Relaxed structures: Pb6S3Se2Te

One point defect at a time was put into Pb6S3Se2Te: Se-on-S antisite (site 2 of 2); Se vacancy; Te-on-Se antisite. The perfect cell has 36 atoms. Its lattice was held, and the atoms relaxed.

Pb6S3Se2Te (P-3m1), relaxed in HSE06 (our DFT code):
{"group": "P-3m1", "cell": {"a": 4.33, "c": 21.237}, "sites": [["Pb", "2c", 0, 0, 0.2637], ["Pb", "2d", "1/3", "2/3", 0.0949], ["Pb", "2d", "1/3", "2/3", 0.5789], ["S", "1b", 0, 0, 0.5], ["S", "2d", "1/3", "2/3", 0.3421], ["Se", "2d", "1/3", "2/3", 0.8213], ["Te", "1a", 0, 0, 0]]}

Pb6S3Se2Te (P-3m1), relaxed in PBEsol (our DFT code):
{"group": "P-3m1", "cell": {"a": 4.281, "c": 21.002}, "sites": [["Pb", "2c", 0, 0, 0.2355], ["Pb", "2d", "1/3", "2/3", 0.0786], ["Pb", "2d", "1/3", "2/3", 0.5954], ["S", "1a", 0, 0, 0], ["S", "2d", "1/3", "2/3", 0.8424], ["Se", "2d", "1/3", "2/3", 0.3207], ["Te", "1b", 0, 0, 0.5]]}

Pb6S3Se2Te (P-3m1), relaxed in r2SCAN (our DFT code):
{"group": "P-3m1", "cell": {"a": 4.337, "c": 21.249}, "sites": [["Pb", "2c", 0, 0, 0.264], ["Pb", "2d", "1/3", "2/3", 0.0951], ["Pb", "2d", "1/3", "2/3", 0.5788], ["S", "1b", 0, 0, 0.5], ["S", "2d", "1/3", "2/3", 0.3423], ["Se", "2d", "1/3", "2/3", 0.8209], ["Te", "1a", 0, 0, 0]]}

Pb6S3Se2Te (P-3m1), relaxed in LDA (VASP):
{"group": "P-3m1", "cell": {"a": 4.248, "c": 20.804}, "sites": [["Pb", "2c", 0, 0, 0.2649], ["Pb", "2d", "1/3", "2/3", 0.4215], ["Pb", "2d", "1/3", "2/3", 0.9042], ["S", "1b", 0, 0, 0.5], ["S", "2d", "1/3", "2/3", 0.6573], ["Se", "2d", "1/3", "2/3", 0.1796], ["Te", "1a", 0, 0, 0]]}

Pb6S3Se2Te (P-3m1), relaxed in r2SCAN+rVV10 (our DFT code):
{"group": "P-3m1", "cell": {"a": 4.313, "c": 21.112}, "sites": [["Pb", "2c", 0, 0, 0.2642], ["Pb", "2d", "1/3", "2/3", 0.4213], ["Pb", "2d", "1/3", "2/3", 0.9047], ["S", "1b", 0, 0, 0.5], ["S", "2d", "1/3", "2/3", 0.6576], ["Se", "2d", "1/3", "2/3", 0.1792], ["Te", "1a", 0, 0, 0]]}

A neutral Se-on-S antisite (site 2 of 2) in Pb6S3Se2Te (P-3m1), 36-atom cell, relaxed in HSE06 (our DFT code):
{"group": "P-31m", "cell": {"a": 7.5, "c": 21.237}, "sites": [["Pb", "2e", 0, 0, 0.2365], ["Pb", "4h", "1/3", "2/3", 0.2376], ["Pb", "6k", 0, 0.3332, 0.4054], ["Pb", "6k", 0, 0.3395, 0.9195], ["S", "2c", "1/3", "2/3", 0], ["S", "6k", 0, 0.3311, 0.1592], ["Se", "1a", 0, 0, 0], ["Se", "6k", 0, 0.3341, 0.6781], ["Te", "1b", 0, 0, 0.5], ["Te", "2d", "1/3", "2/3", 0.5]]}

A neutral Se-on-S antisite (site 2 of 2) in Pb6S3Se2Te (P-3m1), 36-atom cell, relaxed in PBEsol (our DFT code):
{"group": "P-31m", "cell": {"a": 7.415, "c": 21.002}, "sites": [["Pb", "2e", 0, 0, 0.2362], ["Pb", "4h", "1/3", "2/3", 0.2367], ["Pb", "6k", 0, 0.3332, 0.4049], ["Pb", "6k", 0, 0.3396, 0.9196], ["S", "2c", "1/3", "2/3", 0], ["S", "6k", 0, 0.3308, 0.1589], ["Se", "1a", 0, 0, 0], ["Se", "6k", 0, 0.334, 0.6786], ["Te", "1b", 0, 0, 0.5], ["Te", "2d", "1/3", "2/3", 0.5]]}

A neutral Se-on-S antisite (site 2 of 2) in Pb6S3Se2Te (P-3m1), 36-atom cell, relaxed in r2SCAN (our DFT code):
{"group": "P-31m", "cell": {"a": 7.512, "c": 21.249}, "sites": [["Pb", "2e", 0, 0, 0.2363], ["Pb", "4h", "1/3", "2/3", 0.2373], ["Pb", "6k", 0, 0.3332, 0.4052], ["Pb", "6k", 0, 0.3395, 0.9196], ["S", "2c", "1/3", "2/3", 0], ["S", "6k", 0, 0.3311, 0.159], ["Se", "1a", 0, 0, 0], ["Se", "6k", 0, 0.3341, 0.6785], ["Te", "1b", 0, 0, 0.5], ["Te", "2d", "1/3", "2/3", 0.5]]}

A neutral Se-on-S antisite (site 2 of 2) in Pb6S3Se2Te (P-3m1), 36-atom cell, relaxed in r2SCAN+rVV10 (our DFT code):
{"group": "P-31m", "cell": {"a": 7.47, "c": 21.112}, "sites": [["Pb", "2e", 0, 0, 0.2363], ["Pb", "4h", "1/3", "2/3", 0.2371], ["Pb", "6k", 0, 0.3332, 0.4051], ["Pb", "6k", 0, 0.3395, 0.9196], ["S", "2c", "1/3", "2/3", 0], ["S", "6k", 0, 0.3309, 0.1589], ["Se", "1a", 0, 0, 0], ["Se", "6k", 0, 0.3341, 0.6786], ["Te", "1b", 0, 0, 0.5], ["Te", "2d", "1/3", "2/3", 0.5]]}

A neutral Se vacancy in Pb6S3Se2Te (P-3m1), 36-atom cell, relaxed in HSE06 (our DFT code):
{"group": "P31m", "cell": {"a": 7.5, "c": 21.237}, "sites": [["Pb", "1a", 0, 0, 0.4845], ["Pb", "1a", 0, 0, 0.9985], ["Pb", "2b", "1/3", "2/3", 0.4859], ["Pb", "2b", "1/3", "2/3", 0.9977], ["Pb", "3c", 0, 0.3382, 0.1566], ["Pb", "3c", 0, 0.3458, 0.677], ["Pb", "3c", 0, 0.6707, 0.3154], ["Pb", "3c", 0, 0.7089, 0.839], ["S", "1a", 0, 0, 0.2421], ["S", "2b", "1/3", "2/3", 0.237], ["S", "3c", 0, 0.3158, 0.9212], ["S", "3c", 0, 0.6505, 0.0792], ["Se", "2b", "1/3", "2/3", 0.7589], ["Se", "3c", 0, 0.3315, 0.4032], ["Te", "3c", 0, 0.6644, 0.5832]]}

A neutral Se vacancy in Pb6S3Se2Te (P-3m1), 36-atom cell, relaxed in PBEsol (our DFT code):
{"group": "P31m", "cell": {"a": 7.415, "c": 21.002}, "sites": [["Pb", "1a", 0, 0, 0.4886], ["Pb", "1a", 0, 0, 0.9984], ["Pb", "2b", "1/3", "2/3", 0.4841], ["Pb", "2b", "1/3", "2/3", 0.998], ["Pb", "3c", 0, 0.3278, 0.6784], ["Pb", "3c", 0, 0.3335, 0.1567], ["Pb", "3c", 0, 0.6663, 0.315], ["Pb", "3c", 0, 0.6851, 0.8398], ["S", "1a", 0, 0, 0.2381], ["S", "2b", "1/3", "2/3", 0.2377], ["S", "3c", 0, 0.3368, 0.9194], ["S", "3c", 0, 0.665, 0.0787], ["Se", "2b", "1/3", "2/3", 0.7598], ["Se", "3c", 0, 0.3328, 0.4025], ["Te", "3c", 0, 0.6611, 0.5841]]}

A neutral Se vacancy in Pb6S3Se2Te (P-3m1), 36-atom cell, relaxed in r2SCAN (our DFT code):
{"group": "P31m", "cell": {"a": 7.512, "c": 21.249}, "sites": [["Pb", "1a", 0, 0, 0.4845], ["Pb", "1a", 0, 0, 0.9988], ["Pb", "2b", "1/3", "2/3", 0.4854], ["Pb", "2b", "1/3", "2/3", 0.9971], ["Pb", "3c", 0, 0.3367, 0.1561], ["Pb", "3c", 0, 0.3438, 0.6775], ["Pb", "3c", 0, 0.6695, 0.3148], ["Pb", "3c", 0, 0.7085, 0.8388], ["S", "1a", 0, 0, 0.2415], ["S", "2b", "1/3", "2/3", 0.2371], ["S", "3c", 0, 0.3182, 0.9215], ["S", "3c", 0, 0.6524, 0.0792], ["Se", "2b", "1/3", "2/3", 0.7599], ["Se", "3c", 0, 0.3315, 0.403], ["Te", "3c", 0, 0.6637, 0.5837]]}

A neutral Se vacancy in Pb6S3Se2Te (P-3m1), 36-atom cell, relaxed in r2SCAN+rVV10 (our DFT code):
{"group": "P31m", "cell": {"a": 7.47, "c": 21.112}, "sites": [["Pb", "1a", 0, 0, 0.4863], ["Pb", "1a", 0, 0, 0.9989], ["Pb", "2b", "1/3", "2/3", 0.485], ["Pb", "2b", "1/3", "2/3", 0.9967], ["Pb", "3c", 0, 0.335, 0.1561], ["Pb", "3c", 0, 0.3371, 0.6783], ["Pb", "3c", 0, 0.6681, 0.3148], ["Pb", "3c", 0, 0.7032, 0.8384], ["S", "1a", 0, 0, 0.2401], ["S", "2b", "1/3", "2/3", 0.2375], ["S", "3c", 0, 0.3238, 0.9207], ["S", "3c", 0, 0.6566, 0.0791], ["Se", "2b", "1/3", "2/3", 0.7603], ["Se", "3c", 0, 0.332, 0.403], ["Te", "3c", 0, 0.6624, 0.5842]]}

A neutral Te-on-Se antisite in Pb6S3Se2Te (P-3m1), 36-atom cell, relaxed in HSE06 (our DFT code):
{"group": "P31m", "cell": {"a": 7.5, "c": 21.237}, "sites": [["Pb", "1a", 0, 0, 0.001], ["Pb", "1a", 0, 0, 0.4817], ["Pb", "2b", "1/3", "2/3", 0.0032], ["Pb", "2b", "1/3", "2/3", 0.4838], ["Pb", "3c", 0, 0.3338, 0.1591], ["Pb", "3c", 0, 0.345, 0.6719], ["Pb", "3c", 0, 0.6572, 0.8463], ["Pb", "3c", 0, 0.6674, 0.3154], ["S", "1a", 0, 0, 0.2378], ["S", "2b", "1/3", "2/3", 0.2372], ["S", "3c", 0, 0.3275, 0.9237], ["S", "3c", 0, 0.6629, 0.0806], ["Se", "2b", "1/3", "2/3", 0.7588], ["Se", "3c", 0, 0.3348, 0.3997], ["Te", "1a", 0, 0, 0.7578], ["Te", "3c", 0, 0.6726, 0.5774]]}

A neutral Te-on-Se antisite in Pb6S3Se2Te (P-3m1), 36-atom cell, relaxed in PBEsol (our DFT code):
{"group": "P31m", "cell": {"a": 7.415, "c": 21.002}, "sites": [["Pb", "1a", 0, 0, 0.0023], ["Pb", "1a", 0, 0, 0.4802], ["Pb", "2b", "1/3", "2/3", 0.003], ["Pb", "2b", "1/3", "2/3", 0.4837], ["Pb", "3c", 0, 0.3334, 0.1589], ["Pb", "3c", 0, 0.3465, 0.6722], ["Pb", "3c", 0, 0.6575, 0.8472], ["Pb", "3c", 0, 0.6672, 0.3146], ["S", "1a", 0, 0, 0.2372], ["S", "2b", "1/3", "2/3", 0.237], ["S", "3c", 0, 0.3278, 0.9242], ["S", "3c", 0, 0.664, 0.0806], ["Se", "2b", "1/3", "2/3", 0.7596], ["Se", "3c", 0, 0.3355, 0.3992], ["Te", "1a", 0, 0, 0.7579], ["Te", "3c", 0, 0.6741, 0.5773]]}

A neutral Te-on-Se antisite in Pb6S3Se2Te (P-3m1), 36-atom cell, relaxed in r2SCAN (our DFT code):
{"group": "P31m", "cell": {"a": 7.512, "c": 21.249}, "sites": [["Pb", "1a", 0, 0, 0.0015], ["Pb", "1a", 0, 0, 0.4813], ["Pb", "2b", "1/3", "2/3", 0.0032], ["Pb", "2b", "1/3", "2/3", 0.4836], ["Pb", "3c", 0, 0.3336, 0.159], ["Pb", "3c", 0, 0.3452, 0.672], ["Pb", "3c", 0, 0.657, 0.8467], ["Pb", "3c", 0, 0.6673, 0.3151], ["S", "1a", 0, 0, 0.2375], ["S", "2b", "1/3", "2/3", 0.237], ["S", "3c", 0, 0.3275, 0.9241], ["S", "3c", 0, 0.6631, 0.0806], ["Se", "2b", "1/3", "2/3", 0.7592], ["Se", "3c", 0, 0.3348, 0.3993], ["Te", "1a", 0, 0, 0.7581], ["Te", "3c", 0, 0.6725, 0.5773]]}

A neutral Te-on-Se antisite in Pb6S3Se2Te (P-3m1), 36-atom cell, relaxed in LDA (VASP):
{"group": "P31m", "cell": {"a": 7.357, "c": 20.804}, "sites": [["Pb", "1a", 0, 0, 0.0029], ["Pb", "1a", 0, 0, 0.4797], ["Pb", "2b", "1/3", "2/3", 0.003], ["Pb", "2b", "1/3", "2/3", 0.4831], ["Pb", "3c", 0, 0.3333, 0.1587], ["Pb", "3c", 0, 0.3469, 0.6725], ["Pb", "3c", 0, 0.6573, 0.8478], ["Pb", "3c", 0, 0.6673, 0.3141], ["S", "1a", 0, 0, 0.2368], ["S", "2b", "1/3", "2/3", 0.2368], ["S", "3c", 0, 0.3275, 0.9246], ["S", "3c", 0, 0.664, 0.0807], ["Se", "2b", "1/3", "2/3", 0.7601], ["Se", "3c", 0, 0.3356, 0.3987], ["Te", "1a", 0, 0, 0.7583], ["Te", "3c", 0, 0.6743, 0.5772]]}

A neutral Te-on-Se antisite in Pb6S3Se2Te (P-3m1), 36-atom cell, relaxed in r2SCAN+rVV10 (our DFT code):
{"group": "P31m", "cell": {"a": 7.47, "c": 21.112}, "sites": [["Pb", "1a", 0, 0, 0.0019], ["Pb", "1a", 0, 0, 0.4809], ["Pb", "2b", "1/3", "2/3", 0.0031], ["Pb", "2b", "1/3", "2/3", 0.4835], ["Pb", "3c", 0, 0.3335, 0.1589], ["Pb", "3c", 0, 0.3456, 0.6721], ["Pb", "3c", 0, 0.6571, 0.8469], ["Pb", "3c", 0, 0.6672, 0.3149], ["S", "1a", 0, 0, 0.2374], ["S", "2b", "1/3", "2/3", 0.237], ["S", "3c", 0, 0.3273, 0.9242], ["S", "3c", 0, 0.6632, 0.0807], ["Se", "2b", "1/3", "2/3", 0.7594], ["Se", "3c", 0, 0.3351, 0.3992], ["Te", "1a", 0, 0, 0.7582], ["Te", "3c", 0, 0.673, 0.5773]]}
